Relaxed structures: Pt2Al3

One point defect at a time was put into Pt2Al3: Al vacancy (6-fold site); Pt vacancy; Pt interstitial. The perfect cell has 30 atoms. Its lattice was held, and the atoms relaxed.

A neutral Al vacancy (6-fold site) in Pt2Al3 (P-3m1), 30-atom cell, relaxed in r2SCAN (VASP):
{"group": "P-31m", "cell": {"a": 7.286, "c": 10.388}, "sites": [["Al", "1b", 0, 0, 0.5], ["Al", "2c", "1/3", "2/3", 0], ["Al", "2d", "1/3", "2/3", 0.5], ["Al", "6k", 0, 0.3318, 0.3227], ["Al", "6k", 0, 0.3361, 0.8266], ["Pt", "6k", 0, 0.3276, 0.0842], ["Pt", "6k", 0, 0.334, 0.5841]]}

A neutral Pt vacancy in Pt2Al3 (P-3m1), 30-atom cell, relaxed in r2SCAN (VASP):
{"group": "P31m", "cell": {"a": 7.286, "c": 10.388}, "sites": [["Al", "1a", 0, 0, 0.3209], ["Al", "1a", 0, 0, 0.831], ["Al", "2b", "1/3", "2/3", 0.3252], ["Al", "2b", "1/3", "2/3", 0.8239], ["Al", "3c", 0, 0.3307, 0.6777], ["Al", "3c", 0, 0.3434, 0.1753], ["Al", "3c", 0, 0.6661, 0.5009], ["Al", "3c", 0, 0.6749, 0.9925], ["Pt", "1a", 0, 0, 0.585], ["Pt", "2b", "1/3", "2/3", 0.0845], ["Pt", "2b", "1/3", "2/3", 0.5833], ["Pt", "3c", 0, 0.331, 0.4153], ["Pt", "3c", 0, 0.3322, 0.9206]]}

A neutral Pt interstitial in Pt2Al3 (P-3m1), 30-atom cell, relaxed in r2SCAN (VASP):
{"group": "P-31m", "cell": {"a": 7.286, "c": 10.388}, "sites": [["Al", "2e", 0, 0, 0.264], ["Al", "4h", "1/3", "2/3", 0.2506], ["Al", "6k", 0, 0.3363, 0.5735], ["Al", "6k", 0, 0.3468, 0.0769], ["Pt", "1a", 0, 0, 0], ["Pt", "6k", 0, 0.3287, 0.8331], ["Pt", "6k", 0, 0.3317, 0.3338]]}

A neutral Pt interstitial in Pt2Al3 (P-3m1), 30-atom cell, relaxed in PBEsol (VASP):
{"group": "P-31m", "cell": {"a": 7.279, "c": 10.374}, "sites": [["Al", "2e", 0, 0, 0.2652], ["Al", "4h", "1/3", "2/3", 0.2504], ["Al", "6k", 0, 0.3363, 0.5733], ["Al", "6k", 0, 0.3471, 0.0766], ["Pt", "1a", 0, 0, 0], ["Pt", "6k", 0, 0.3275, 0.8325], ["Pt", "6k", 0, 0.332, 0.3329]]}
